Computed properties of HfTiSSe2Te (Pm)

HfTiSSe2Te was modelled from Hf2SSe2Te (Pm; itself made from PtSSe by substitution) by replacing 50% of the Hf by Ti in an ordered pattern.

We optimised the atoms and lattice with plane-wave r2SCAN+D3(BJ) in VASP, keeping the symmetry. We then ran the hybrid HSE06+D3(BJ) (VASP) on the result. For comparison we relaxed it with rev-vdW-DF2 (VASP).

Computing times, on virtual CPUs of a shared Intel Xeon server
Method | k-points | One run
r2SCAN+D3(BJ) (VASP) | 6×10×6 | not given
r2SCAN+D3(BJ) (GPAW) | 6×10×6 | 4.8 min on 8 CPUs
rev-vdW-DF2 (VASP) | 6×10×6 | not given
MS2 (VASP) | 6×10×6 | not given
SCAN+rVV10 (VASP) | 6×10×6 | not given
HSE06+D3(BJ) (VASP) | 6×8×6 | not given
PBEsol+DMFT (w2dynamics) | 10×6×6 | not given
One run is the wall time to compute the 6-atom cell from scratch, at fixed geometry with those k-points, plus any analysis of its bands, orbitals and charges, which differs between methods. HSE06+D3(BJ) (VASP) takes its exact exchange from every second k-point along each axis. DMFT's k-points and times are for primitive cells, which can have fewer atoms, and one run covers its bands and all the iterations of its loop.

The formation energy's elemental references include the S8 molecule. HSE06+D3(BJ) tends to make a metal's bands too wide and its moments too large, so a GGA is often nearer to measurement. The density of states is a broadened average over interpolated bands, and can be 20% or more from the value at the Fermi level itself. A review of the runs doubts the density of states, as the cell's symmetry or starting geometry may have kept it from a lower structure.

{"space_group": "Pm (No. 6)", "abc_angstrom": [6.347, 3.658, 6.365], "angles": [90, 90.92, 90], "sites": [["S", "1b", 0.7849, 0.5, 0.1556], ["Se", "1a", 0.2461, 0, 0.9951], ["Se", "1b", 0.2396, 0.5, 0.5147], ["Te", "1a", 0.7207, 0, 0.6721], ["Hf", "1a", 0.9996, 0, 0.3222], ["Ti", "1b", 0.0091, 0.5, 0.8402]]}

Property | Method and value
Formation energy (eV/atom) | r2SCAN+D3(BJ) gives −1.367, rev-vdW-DF2 gives −1.207
Volume per atom (Å³) | r2SCAN+D3(BJ) gives 24.63, rev-vdW-DF2 gives 24.21
Density of states at E_F (states/eV per atom) | r2SCAN+D3(BJ) gives 0.17, HSE06+D3(BJ) gives 0.04, rev-vdW-DF2 gives 0.26

It has no band gap in r2SCAN+D3(BJ), and the states at the Fermi level are mainly Ti d. It has none in HSE06+D3(BJ) either. Dynamical mean-field theory (PBEsol+DMFT in w2dynamics; U = 3.7 eV and J = 0.57 eV on Ti d; a static U of 3 eV on S p and 3 eV on Se p and 2 eV on Te p) describes the paramagnet at 600 K. Such results depend on U and J, and some true Mott insulators stay metals. The paramagnet is a Fermi liquid. It has a mass enhancement of 1.1 and no large unscreened d moment.